Relaxed structures: HfO2

Films of HfO2 were cut with (001), (010) or (100) faces. Each has the bulk's composition, and bare surfaces. The in-plane lattice was held at the bulk's, and all atoms relaxed.

HfO2 (Pbcn), relaxed in HSE06:
{"group": "Pbcn", "cell": {"a": 4.905, "b": 5.742, "c": 5.231}, "sites": [["Hf", "4c", 0, 0.1767, 0.75], ["O", "8d", 0.2245, 0.1077, 0.0783]]}

HfO2 (Pbcn), relaxed in r2SCAN+D3(BJ):
{"group": "Pbcn", "cell": {"a": 4.9, "b": 5.72, "c": 5.208}, "sites": [["Hf", "4c", 0, 0.1793, 0.75], ["O", "8d", 0.2259, 0.1058, 0.0769]]}

The (001) surface of HfO2 (Pbcn), 10.4 Å film, relaxed in HSE06:
24
Lattice="4.9169 0 0 0 5.7375 0 0 0 22.5988" pbc="T T F"
O 1.297 0.42 6.554
O 1.161 3.289 6.554
Hf 2.249 1.889 7.416
Hf 0.21 4.758 7.416
O 3.866 0.665 8.181
O 3.509 3.534 8.181
O 1.374 2.165 9.168
O 1.085 5.033 9.168
Hf 4.824 0.977 9.971
Hf 2.551 3.845 9.971
O 3.552 2.239 10.893
O 3.824 5.107 10.893
O 1.093 0.63 11.705
O 1.365 3.499 11.705
Hf 2.366 1.892 12.628
Hf 0.093 4.761 12.628
O 3.832 0.704 13.431
O 3.543 3.573 13.431
O 1.408 2.203 14.417
O 1.051 5.072 14.417
Hf 4.707 0.979 15.183
Hf 2.668 3.848 15.183
O 3.755 2.448 16.044
O 3.62 5.317 16.044

The (001) surface of HfO2 (Pbcn), 10.4 Å film, relaxed in PBEsol:
24
Lattice="4.904 0 0 0 5.7165 0 0 0 22.5988" pbc="T T F"
O 1.269 0.421 6.56
O 1.183 3.28 6.56
Hf 2.238 1.869 7.437
Hf 0.214 4.727 7.437
O 3.841 0.64 8.195
O 3.515 3.498 8.195
O 1.362 2.157 9.18
O 1.09 5.015 9.18
Hf 4.799 0.974 9.972
Hf 2.557 3.833 9.972
O 3.543 2.229 10.905
O 3.813 5.088 10.905
O 1.091 0.629 11.693
O 1.361 3.487 11.693
Hf 2.347 1.884 12.627
Hf 0.105 4.742 12.627
O 3.814 0.701 13.419
O 3.542 3.56 13.419
O 1.389 2.219 14.404
O 1.063 5.077 14.404
Hf 4.69 0.99 15.162
Hf 2.666 3.848 15.162
O 3.721 2.437 16.038
O 3.635 5.295 16.038

The (001) surface of HfO2 (Pbcn), 10.4 Å film, relaxed in r2SCAN:
24
Lattice="4.9046 0 0 0 5.7402 0 0 0 22.5988" pbc="T T F"
O 1.286 0.426 6.552
O 1.166 3.296 6.552
Hf 2.244 1.889 7.418
Hf 0.209 4.759 7.418
O 3.849 0.664 8.185
O 3.508 3.534 8.185
O 1.366 2.165 9.168
O 1.086 5.035 9.168
Hf 4.808 0.979 9.97
Hf 2.548 3.849 9.97
O 3.548 2.241 10.898
O 3.808 5.111 10.898
O 1.096 0.629 11.701
O 1.356 3.499 11.701
Hf 2.356 1.892 12.628
Hf 0.096 4.762 12.628
O 3.818 0.705 13.431
O 3.538 3.575 13.431
O 1.396 2.206 14.414
O 1.056 5.076 14.414
Hf 4.696 0.981 15.181
Hf 2.661 3.851 15.181
O 3.739 2.444 16.047
O 3.618 5.314 16.047

The (001) surface of HfO2 (Pbcn), 10.4 Å film, relaxed in r2SCAN+D3(BJ):
24
Lattice="4.897 0 0 0 5.7227 0 0 0 22.5988" pbc="T T F"
O 1.287 0.421 6.55
O 1.161 3.282 6.55
Hf 2.242 1.882 7.42
Hf 0.207 4.744 7.42
O 3.842 0.659 8.189
O 3.504 3.521 8.189
O 1.365 2.161 9.169
O 1.084 5.022 9.169
Hf 4.802 0.978 9.972
Hf 2.544 3.84 9.972
O 3.546 2.239 10.902
O 3.8 5.1 10.902
O 1.097 0.623 11.697
O 1.351 3.484 11.697
Hf 2.353 1.883 12.626
Hf 0.095 4.744 12.626
O 3.813 0.7 13.43
O 3.532 3.562 13.43
O 1.393 2.202 14.41
O 1.055 5.064 14.41
Hf 4.69 0.979 15.179
Hf 2.655 3.84 15.179
O 3.736 2.441 16.049
O 3.61 5.302 16.049

The (010) surface of HfO2 (Pbcn), 11.4 Å film, relaxed in HSE06:
24
Lattice="5.2256 0 0 0 4.9169 0 0 0 23.224" pbc="T T F"
O 0.156 1.252 6.52
O 2.457 3.665 6.52
Hf 3.919 2.458 7.155
Hf 1.306 0 7.611
O 2.938 1.131 8.201
O 4.901 3.786 8.201
O 0.363 1.121 9.343
O 2.25 3.796 9.343
Hf 3.919 0 9.825
Hf 1.306 2.458 10.554
O 3.003 1.349 11.024
O 4.835 3.568 11.024
O 0.391 1.349 12.2
O 2.222 3.568 12.2
Hf 3.919 2.458 12.67
Hf 1.306 0 13.399
O 2.976 1.121 13.881
O 4.863 3.796 13.881
O 0.325 1.131 15.023
O 2.288 3.786 15.023
Hf 3.919 0 15.613
Hf 1.306 2.458 16.069
O 2.769 1.252 16.704
O 5.07 3.665 16.704

The (010) surface of HfO2 (Pbcn), 11.4 Å film, relaxed in PBEsol:
24
Lattice="5.2006 0 0 0 4.904 0 0 0 23.224" pbc="T T F"
O 0.148 1.248 6.531
O 2.452 3.656 6.531
Hf 3.9 2.452 7.197
Hf 1.3 0 7.615
O 2.91 1.13 8.237
O 4.891 3.774 8.237
O 0.348 1.127 9.337
O 2.253 3.777 9.337
Hf 3.9 0 9.852
Hf 1.3 2.452 10.541
O 2.976 1.339 11.045
O 4.825 3.565 11.045
O 0.376 1.339 12.179
O 2.224 3.565 12.179
Hf 3.9 2.452 12.683
Hf 1.3 0 13.372
O 2.948 1.127 13.887
O 4.853 3.777 13.887
O 0.31 1.13 14.987
O 2.29 3.774 14.987
Hf 3.9 0 15.609
Hf 1.3 2.452 16.027
O 2.748 1.248 16.693
O 5.053 3.656 16.693

The (010) surface of HfO2 (Pbcn), 11.4 Å film, relaxed in r2SCAN:
24
Lattice="5.2221 0 0 0 4.9046 0 0 0 23.224" pbc="T T F"
O 0.157 1.247 6.512
O 2.454 3.658 6.512
Hf 3.917 2.452 7.155
Hf 1.306 0 7.605
O 2.932 1.132 8.205
O 4.901 3.772 8.205
O 0.359 1.123 9.337
O 2.252 3.781 9.337
Hf 3.917 0 9.831
Hf 1.306 2.452 10.546
O 2.997 1.34 11.029
O 4.837 3.564 11.029
O 0.386 1.34 12.195
O 2.226 3.564 12.195
Hf 3.917 2.452 12.678
Hf 1.306 0 13.393
O 2.97 1.123 13.887
O 4.863 3.781 13.887
O 0.321 1.132 15.019
O 2.29 3.772 15.019
Hf 3.917 0 15.619
Hf 1.306 2.452 16.069
O 2.768 1.247 16.712
O 5.065 3.658 16.712

The (010) surface of HfO2 (Pbcn), 11.4 Å film, relaxed in r2SCAN+D3(BJ):
24
Lattice="5.21 0 0 0 4.897 0 0 0 23.224" pbc="T T F"
O 0.154 1.244 6.517
O 2.451 3.653 6.517
Hf 3.908 2.449 7.168
Hf 1.303 0 7.611
O 2.922 1.133 8.219
O 4.893 3.764 8.219
O 0.354 1.124 9.337
O 2.251 3.773 9.337
Hf 3.908 0 9.841
Hf 1.303 2.449 10.544
O 2.985 1.336 11.037
O 4.83 3.561 11.037
O 0.38 1.336 12.187
O 2.225 3.561 12.187
Hf 3.908 2.449 12.68
Hf 1.303 0 13.383
O 2.959 1.124 13.887
O 4.856 3.773 13.887
O 0.317 1.133 15.005
O 2.288 3.764 15.005
Hf 3.908 0 15.613
Hf 1.303 2.449 16.056
O 2.759 1.244 16.707
O 5.056 3.653 16.707

The (100) surface of HfO2 (Pbcn), 9.8 Å film, relaxed in HSE06:
24
Lattice="5.7375 0 0 0 5.2256 0 0 0 22.5668" pbc="T T F"
O 3.394 0.39 6.552
O 2.343 3.003 6.552
Hf 2.079 1.437 7.618
Hf 3.658 4.049 7.618
O 3.485 2.198 8.783
O 2.253 4.811 8.783
O 0.586 2.185 8.899
O 5.152 4.798 8.899
Hf 4.779 1.249 10.056
Hf 0.958 3.862 10.056
O 0.641 0.379 11.15
O 5.097 2.992 11.15
O 3.51 0.379 11.417
O 2.228 2.992 11.417
Hf 1.911 1.249 12.511
Hf 3.827 3.862 12.511
O 3.454 2.185 13.668
O 2.283 4.798 13.668
O 0.616 2.198 13.783
O 5.122 4.811 13.783
Hf 4.948 1.437 14.949
Hf 0.79 4.049 14.949
O 0.525 0.39 16.015
O 5.212 3.003 16.015

The (100) surface of HfO2 (Pbcn), 9.8 Å film, relaxed in PBEsol:
24
Lattice="5.7165 0 0 0 5.2006 0 0 0 22.5668" pbc="T T F"
O 3.384 0.4 6.551
O 2.333 3.001 6.551
Hf 2.068 1.437 7.625
Hf 3.649 4.037 7.625
O 3.457 2.198 8.803
O 2.259 4.799 8.803
O 0.569 2.171 8.892
O 5.148 4.771 8.892
Hf 4.752 1.23 10.056
Hf 0.965 3.83 10.056
O 0.632 0.365 11.152
O 5.084 2.965 11.152
O 3.49 0.365 11.415
O 2.226 2.965 11.415
Hf 1.894 1.23 12.511
Hf 3.823 3.83 12.511
O 3.427 2.171 13.674
O 2.289 4.771 13.674
O 0.599 2.198 13.764
O 5.118 4.799 13.764
Hf 4.926 1.437 14.942
Hf 0.79 4.037 14.942
O 0.526 0.4 16.015
O 5.191 3.001 16.015

The (100) surface of HfO2 (Pbcn), 9.8 Å film, relaxed in r2SCAN:
24
Lattice="5.7402 0 0 0 5.2221 0 0 0 22.5668" pbc="T T F"
O 3.398 0.394 6.554
O 2.342 3.005 6.554
Hf 2.078 1.438 7.622
Hf 3.662 4.049 7.622
O 3.48 2.198 8.795
O 2.261 4.809 8.795
O 0.581 2.183 8.896
O 5.159 4.794 8.896
Hf 4.778 1.244 10.057
Hf 0.962 3.855 10.057
O 0.641 0.375 11.153
O 5.099 2.986 11.153
O 3.511 0.375 11.414
O 2.229 2.986 11.414
Hf 1.908 1.244 12.51
Hf 3.832 3.855 12.51
O 3.452 2.183 13.671
O 2.289 4.794 13.671
O 0.609 2.198 13.772
O 5.131 4.809 13.772
Hf 4.948 1.438 14.944
Hf 0.792 4.049 14.944
O 0.528 0.394 16.012
O 5.212 3.005 16.012

The (100) surface of HfO2 (Pbcn), 9.8 Å film, relaxed in r2SCAN+D3(BJ):
24
Lattice="5.7227 0 0 0 5.21 0 0 0 22.5668" pbc="T T F"
O 3.396 0.398 6.557
O 2.327 3.003 6.557
Hf 2.064 1.433 7.621
Hf 3.659 4.038 7.621
O 3.458 2.198 8.801
O 2.265 4.803 8.801
O 0.571 2.179 8.892
O 5.151 4.784 8.892
Hf 4.756 1.238 10.056
Hf 0.967 3.844 10.056
O 0.634 0.37 11.153
O 5.088 2.975 11.153
O 3.496 0.37 11.414
O 2.227 2.975 11.414
Hf 1.894 1.238 12.511
Hf 3.828 3.844 12.511
O 3.433 2.179 13.675
O 2.29 4.784 13.675
O 0.597 2.198 13.766
O 5.126 4.803 13.766
Hf 4.925 1.433 14.945
Hf 0.797 4.038 14.945
O 0.534 0.398 16.01
O 5.188 3.003 16.01
